Relaxed structures: SrBi2O6

The amount of Ru in SrBi2O6 was varied, by putting it in place of one Bi atom in cells of 72, 36 and 18 atoms. In each cell the atoms and the lattice relaxed.

Ru substituting for Bi in SrBi2O6 (P-31m), 6.25% Ru, spin-polarized, relaxed in HSE06:
{"group": "P312", "cell": {"a": 11.038, "c": 10.778}, "sites": [["Bi", "1b", 0, 0, 0.5], ["Bi", "1c", "1/3", "2/3", 0], ["Bi", "1d", "1/3", "2/3", 0.5], ["Bi", "3j", 0.3267, 0.1633, 0], ["Bi", "3j", 0.5005, 0.001, 0], ["Bi", "3k", 0.0004, 0.5002, 0.5], ["Bi", "3k", 0.3338, 0.1669, 0.5], ["O", "6l", 0.1527, 0.0132, 0.1003], ["O", "6l", 0.1662, 0.518, 0.1064], ["O", "6l", 0.1667, 0.5179, 0.6067], ["O", "6l", 0.1669, 0.0196, 0.6073], ["O", "6l", 0.3514, 0.0188, 0.8926], ["O", "6l", 0.3519, 0.0187, 0.3931], ["O", "6l", 0.4766, 0.146, 0.107], ["O", "6l", 0.4817, 0.1481, 0.6068], ["Ru", "1a", 0, 0, 0], ["Sr", "2i", "2/3", "1/3", 0.249], ["Sr", "6l", 0.1648, 0.3304, 0.2486]]}

Ru substituting for Bi in SrBi2O6 (P-31m), 6.25% Ru, spin-polarized, relaxed in PBEsol:
{"group": "P312", "cell": {"a": 11.104, "c": 10.665}, "sites": [["Bi", "1b", 0, 0, 0.5], ["Bi", "1c", "1/3", "2/3", 0], ["Bi", "1d", "1/3", "2/3", 0.5], ["Bi", "3j", 0.3268, 0.1634, 0], ["Bi", "3j", 0.5004, 0.0008, 0], ["Bi", "3k", 0.0004, 0.5002, 0.5], ["Bi", "3k", 0.3339, 0.167, 0.5], ["O", "6l", 0.1497, 0.0107, 0.1022], ["O", "6l", 0.1663, 0.5172, 0.1098], ["O", "6l", 0.1667, 0.5171, 0.6101], ["O", "6l", 0.1669, 0.0194, 0.611], ["O", "6l", 0.3505, 0.0173, 0.8891], ["O", "6l", 0.3511, 0.0179, 0.3898], ["O", "6l", 0.4773, 0.1465, 0.1105], ["O", "6l", 0.4825, 0.1488, 0.6102], ["Ru", "1a", 0, 0, 0], ["Sr", "2i", "2/3", "1/3", 0.2485], ["Sr", "6l", 0.1647, 0.3308, 0.2487]]}

Ru substituting for Bi in SrBi2O6 (P-31m), 6.25% Ru, spin-polarized, relaxed in r2SCAN:
{"group": "P312", "cell": {"a": 11.1, "c": 10.724}, "sites": [["Bi", "1b", 0, 0, 0.5], ["Bi", "1c", "1/3", "2/3", 0], ["Bi", "1d", "1/3", "2/3", 0.5], ["Bi", "3j", 0.3266, 0.1633, 0], ["Bi", "3j", 0.5005, 0.001, 0], ["Bi", "3k", 0.0004, 0.5002, 0.5], ["Bi", "3k", 0.3339, 0.1669, 0.5], ["O", "6l", 0.1518, 0.0122, 0.1019], ["O", "6l", 0.1662, 0.5177, 0.1084], ["O", "6l", 0.1667, 0.5175, 0.6087], ["O", "6l", 0.1669, 0.0196, 0.6094], ["O", "6l", 0.351, 0.0182, 0.8906], ["O", "6l", 0.3516, 0.0184, 0.3912], ["O", "6l", 0.4768, 0.1462, 0.109], ["O", "6l", 0.482, 0.1484, 0.6088], ["Ru", "1a", 0, 0, 0], ["Sr", "2i", "2/3", "1/3", 0.2487], ["Sr", "6l", 0.1646, 0.3305, 0.2487]]}

Ru substituting for Bi in SrBi2O6 (P-31m), 12.5% Ru, spin-polarized, relaxed in HSE06:
36
Lattice="2.7497 -4.7597 -5.3876 -5.4969 0.0014 -5.3876 -0.001 9.5206 -5.3892" pbc="T T T"
Bi -2.69 1.622 -13.449
O -1.606 3.062 -12.377
O 0.702 4.634 -12.398
O -2.027 0 -12.3
O -4.49 7.769 -12.319
Sr -2.747 4.778 -10.775
Sr 2.735 4.751 -10.778
O -1.028 -1.829 -9.261
O -3.45 -0.003 -9.242
O -0.998 1.763 -9.221
O -3.759 3.008 -9.226
O 1.752 3.017 -9.221
O -0.726 4.765 -9.234
O -3.662 6.598 -9.155
O -1.149 7.81 -9.173
Bi 0.001 -3.239 -8.103
Bi -2.752 -1.605 -8.092
Bi -2.743 1.585 -8.082
Bi 0.015 3.187 -8.072
Bi -0.065 6.385 -8.083
Ru -2.754 7.937 -8.083
O -1.842 6.611 -6.993
O -1.736 -3.024 -6.943
O 1.009 -1.811 -6.939
O -2.024 -0.015 -6.943
O -4.483 1.754 -6.938
O 1.071 1.806 -6.903
O -1.722 2.991 -6.922
O 0.661 4.803 -6.912
Sr -0.006 -0.025 -5.385
Sr -2.73 4.779 -5.391
O 1.669 -2.973 -3.864
O -1.012 1.758 -3.864
O -3.454 -0.138 -3.787
O -0.676 4.793 -3.838
Bi -0.006 3.177 -2.694

Ru substituting for Bi in SrBi2O6 (P-31m), 12.5% Ru, spin-polarized, relaxed in PBEsol:
36
Lattice="2.7676 -4.7911 -5.3255 -5.533 0.0012 -5.3255 -0.0008 9.5833 -5.327" pbc="T T T"
Bi -2.708 1.631 -13.296
O -1.603 3.108 -12.217
O 0.718 4.637 -12.233
O -2.028 -0.006 -12.12
O -4.522 7.829 -12.129
Sr -2.779 4.803 -10.653
Sr 2.752 4.798 -10.652
O -1.033 -1.83 -9.186
O -3.48 -0.005 -9.167
O -1.004 1.766 -9.16
O -3.779 3.03 -9.158
O 1.765 3.044 -9.163
O -0.741 4.795 -9.175
O -3.656 6.645 -9.071
O -1.175 7.889 -9.086
Bi 0.002 -3.259 -8.007
Bi -2.77 -1.614 -7.989
Bi -2.759 1.594 -7.989
Bi 0.014 3.208 -7.989
Bi -0.067 6.428 -7.99
Ru -2.773 7.99 -7.99
O -1.887 6.656 -6.893
O -1.753 -3.049 -6.815
O 1.017 -1.818 -6.818
O -2.03 -0.012 -6.818
O -4.512 1.759 -6.819
O 1.07 1.812 -6.792
O -1.735 3.018 -6.811
O 0.669 4.831 -6.8
Sr 0.005 -0.023 -5.327
Sr -2.744 4.8 -5.325
O 1.685 -2.994 -3.852
O -1.008 1.761 -3.857
O -3.492 -0.164 -3.761
O -0.683 4.821 -3.834
Bi -0.003 3.196 -2.663

Ru substituting for Bi in SrBi2O6 (P-31m), 12.5% Ru, spin-polarized, relaxed in r2SCAN:
36
Lattice="2.7644 -4.7877 -5.3594 -5.5285 0.0002 -5.3594 0.0001 9.576 -5.3599" pbc="T T T"
Bi -2.705 1.629 -13.377
O -1.611 3.09 -12.294
O 0.714 4.653 -12.316
O -2.035 -0.005 -12.211
O -4.517 7.815 -12.228
Sr -2.774 4.803 -10.718
Sr 2.747 4.789 -10.721
O -1.034 -1.836 -9.233
O -3.472 -0.005 -9.212
O -1.002 1.77 -9.197
O -3.778 3.025 -9.199
O 1.765 3.037 -9.196
O -0.733 4.793 -9.211
O -3.673 6.632 -9.122
O -1.158 7.866 -9.141
Bi 0.002 -3.259 -8.061
Bi -2.768 -1.616 -8.046
Bi -2.757 1.592 -8.039
Bi 0.015 3.206 -8.033
Bi -0.068 6.423 -8.04
Ru -2.772 7.984 -8.04
O -1.748 -3.046 -6.883
O 1.014 -1.821 -6.88
O -2.033 -0.016 -6.882
O -4.508 1.76 -6.88
O -1.732 3.01 -6.866
O 0.664 4.83 -6.855
O -1.863 6.646 -6.939
O 1.074 1.814 -6.845
Sr 0.001 -0.027 -5.359
Sr -2.74 4.801 -5.36
O 1.678 -2.99 -3.864
O -1.013 1.765 -3.867
O -3.482 -0.149 -3.784
O -0.68 4.82 -3.839
Bi -0.004 3.194 -2.68

Ru substituting for Bi in SrBi2O6 (P-31m), 25% Ru, spin-polarized, relaxed in HSE06:
{"group": "P312", "cell": {"a": 5.453, "c": 10.748}, "sites": [["Bi", "1b", 0, 0, 0.5], ["Bi", "1e", "2/3", "1/3", 0], ["Bi", "1f", "2/3", "1/3", 0.5], ["O", "6l", 0.3112, 0.032, 0.1012], ["O", "6l", 0.3335, 0.0354, 0.6081], ["Ru", "1a", 0, 0, 0], ["Sr", "2h", "1/3", "2/3", 0.2448]]}

Ru substituting for Bi in SrBi2O6 (P-31m), 25% Ru, spin-polarized, relaxed in PBEsol (doubtful):
{"group": "P312", "cell": {"a": 5.525, "c": 10.5}, "sites": [["Bi", "1b", 0, 0, 0.5], ["Bi", "1e", "2/3", "1/3", 0], ["Bi", "1f", "2/3", "1/3", 0.5], ["O", "6l", 0.2925, 0.0124, 0.102], ["O", "6l", 0.3337, 0.0363, 0.6127], ["Ru", "1a", 0, 0, 0], ["Sr", "2h", "1/3", "2/3", 0.2437]]}

Ru substituting for Bi in SrBi2O6 (P-31m), 25% Ru, spin-polarized, relaxed in r2SCAN:
{"group": "P312", "cell": {"a": 5.485, "c": 10.689}, "sites": [["Bi", "1b", 0, 0, 0.5], ["Bi", "1e", "2/3", "1/3", 0], ["Bi", "1f", "2/3", "1/3", 0.5], ["O", "6l", 0.3095, 0.0298, 0.1029], ["O", "6l", 0.3336, 0.035, 0.6102], ["Ru", "1a", 0, 0, 0], ["Sr", "2h", "1/3", "2/3", 0.2445]]}
